Relaxed structures: Ca4IBr7

In Ca4IBr7, every Ca atom was replaced by Mg, Sr or Pb. Each began in the structure of Ca4IBr7, and the atoms and the lattice relaxed within its symmetry.

Ca4IBr7 (Cm), relaxed in AM05 (SIESTA):
{"group": "Cm", "cell": {"a": 13.327, "b": 8.788, "c": 9.538, "beta": 132.78}, "sites": [["Br", "2a", 0.193, 0.5, 0.6486], ["Br", "2a", 0.2038, 0, 0.6746], ["Br", "2a", 0.3078, 0.5, 0.3405], ["Br", "4b", 0.0378, 0.25, 0.8406], ["Br", "4b", 0.4593, 0.2502, 0.1554], ["Ca", "2a", 0.0066, 0.5, 0.0072], ["Ca", "2a", 0.4848, 0.5, 0.9806], ["Ca", "4b", 0.0071, 0.2435, 0.5046], ["I", "2a", 0.2957, 0, 0.3473]]}

Mg4IBr7 (Cm), relaxed in PBEsol (GPAW):
{"group": "Cm", "cell": {"a": 12.409, "b": 7.863, "c": 8.945, "beta": 132.52}, "sites": [["Br", "2a", 0.1967, 0.5, 0.6583], ["Br", "2a", 0.2002, 0, 0.6702], ["Br", "2a", 0.3069, 0.5, 0.3397], ["Br", "4b", 0.0348, 0.2504, 0.838], ["Br", "4b", 0.4617, 0.2487, 0.1581], ["I", "2a", 0.2964, 0, 0.3413], ["Mg", "2a", 0.0087, 0.5, 0.0089], ["Mg", "2a", 0.485, 0.5, 0.982], ["Mg", "4b", 0.0066, 0.2432, 0.5037]]}

Mg4IBr7 (Cm), relaxed in AM05 (SIESTA):
{"group": "Cm", "cell": {"a": 12.598, "b": 7.952, "c": 9.104, "beta": 132.4}, "sites": [["Br", "2a", 0.1957, 0.5, 0.6552], ["Br", "2a", 0.1979, 0, 0.6662], ["Br", "2a", 0.3087, 0.5, 0.3433], ["Br", "4b", 0.0368, 0.2504, 0.8414], ["Br", "4b", 0.4597, 0.2487, 0.1545], ["I", "2a", 0.2977, 0, 0.3452], ["Mg", "2a", 0.0091, 0.5, 0.0092], ["Mg", "2a", 0.4853, 0.5, 0.9822], ["Mg", "4b", 0.0063, 0.2437, 0.5034]]}

Sr4IBr7 (Cm), relaxed in PBEsol (GPAW):
{"group": "Cm", "cell": {"a": 13.841, "b": 9.288, "c": 9.769, "beta": 133.57}, "sites": [["Br", "2a", 0.1887, 0.5, 0.631], ["Br", "2a", 0.2033, 0, 0.6741], ["Br", "2a", 0.3091, 0.5, 0.3487], ["Br", "4b", 0.0472, 0.251, 0.8513], ["Br", "4b", 0.4516, 0.2525, 0.1448], ["I", "2a", 0.297, 0, 0.3622], ["Sr", "2a", 0.0067, 0.5, 0.0085], ["Sr", "2a", 0.4844, 0.5, 0.9762], ["Sr", "4b", 0.0065, 0.2443, 0.5036]]}

Sr4IBr7 (Cm), relaxed in AM05 (SIESTA):
{"group": "Cm", "cell": {"a": 14.02, "b": 9.439, "c": 9.895, "beta": 133.62}, "sites": [["Br", "2a", 0.1884, 0.5, 0.6359], ["Br", "2a", 0.2017, 0, 0.6751], ["Br", "2a", 0.3106, 0.5, 0.3462], ["Br", "4b", 0.0417, 0.2509, 0.8468], ["Br", "4b", 0.4563, 0.2523, 0.1484], ["I", "2a", 0.2985, 0, 0.3594], ["Sr", "2a", 0.0065, 0.5, 0.0082], ["Sr", "2a", 0.485, 0.5, 0.9772], ["Sr", "4b", 0.0066, 0.2443, 0.5037]]}

Pb4IBr7 (Cm), relaxed in PBEsol (GPAW):
{"group": "Cm", "cell": {"a": 13.735, "b": 8.976, "c": 9.818, "beta": 133.12}, "sites": [["Br", "2a", 0.1927, 0.5, 0.6368], ["Br", "2a", 0.2095, 0, 0.6762], ["Br", "2a", 0.3032, 0.5, 0.35], ["Br", "4b", 0.0504, 0.253, 0.8486], ["Br", "4b", 0.4503, 0.2537, 0.148], ["I", "2a", 0.2925, 0, 0.3556], ["Pb", "2a", 0.0052, 0.5, 0.007], ["Pb", "2a", 0.4871, 0.5, 0.9786], ["Pb", "4b", 0.0042, 0.2446, 0.5013]]}

Pb4IBr7 (Cm), relaxed in AM05 (SIESTA):
{"group": "Cm", "cell": {"a": 13.887, "b": 9.205, "c": 9.924, "beta": 133.23}, "sites": [["Br", "2a", 0.1911, 0.5, 0.6376], ["Br", "2a", 0.206, 0, 0.674], ["Br", "2a", 0.3055, 0.5, 0.3495], ["Br", "4b", 0.0485, 0.2516, 0.8488], ["Br", "4b", 0.4527, 0.2523, 0.1478], ["I", "2a", 0.2951, 0, 0.3598], ["Pb", "2a", 0.0045, 0.5, 0.0049], ["Pb", "2a", 0.4879, 0.5, 0.98], ["Pb", "4b", 0.0038, 0.2451, 0.5005]]}

Sr4IBr7 (Cm), held on the lattice of Ca4IBr7, relaxed in r2SCAN (VASP):
{"group": "Cm", "cell": {"a": 13.332, "b": 8.752, "c": 9.554, "beta": 132.68}, "sites": [["Br", "2a", 0.1919, 0.5, 0.5875], ["Br", "2a", 0.2189, 0, 0.6843], ["Br", "2a", 0.3149, 0.5, 0.3614], ["Br", "4b", 0.0561, 0.2718, 0.8598], ["Br", "4b", 0.4251, 0.2722, 0.129], ["I", "2a", 0.2873, 0, 0.3555], ["Sr", "2a", 0.0136, 0.5, 0.0512], ["Sr", "2a", 0.4822, 0.5, 0.957], ["Sr", "4b", 0.0143, 0.247, 0.5128]]}

Sr4IBr7 (Cm), held on the lattice of Ca4IBr7, relaxed in PBEsol (GPAW):
{"group": "Cm", "cell": {"a": 13.157, "b": 8.669, "c": 9.433, "beta": 132.67}, "sites": [["Br", "2a", 0.1901, 0.5, 0.5687], ["Br", "2a", 0.2237, 0, 0.6875], ["Br", "2a", 0.3199, 0.5, 0.3572], ["Br", "4b", 0.0522, 0.2775, 0.8604], ["Br", "4b", 0.419, 0.2766, 0.1252], ["I", "2a", 0.288, 0, 0.3542], ["Sr", "2a", 0.0165, 0.5, 0.068], ["Sr", "2a", 0.4807, 0.5, 0.9539], ["Sr", "4b", 0.0194, 0.248, 0.5198]]}

Sr4IBr7 (Cm), held on the lattice of Ca4IBr7, relaxed in AM05 (SIESTA):
{"group": "Cm", "cell": {"a": 13.324, "b": 8.79, "c": 9.539, "beta": 132.76}, "sites": [["Br", "2a", 0.1897, 0.5, 0.581], ["Br", "2a", 0.2176, 0, 0.6824], ["Br", "2a", 0.3174, 0.5, 0.3642], ["Br", "4b", 0.057, 0.2723, 0.8626], ["Br", "4b", 0.4234, 0.2727, 0.1256], ["I", "2a", 0.2888, 0, 0.3599], ["Sr", "2a", 0.0134, 0.5, 0.0533], ["Sr", "2a", 0.4831, 0.5, 0.9565], ["Sr", "4b", 0.0146, 0.2476, 0.5131]]}
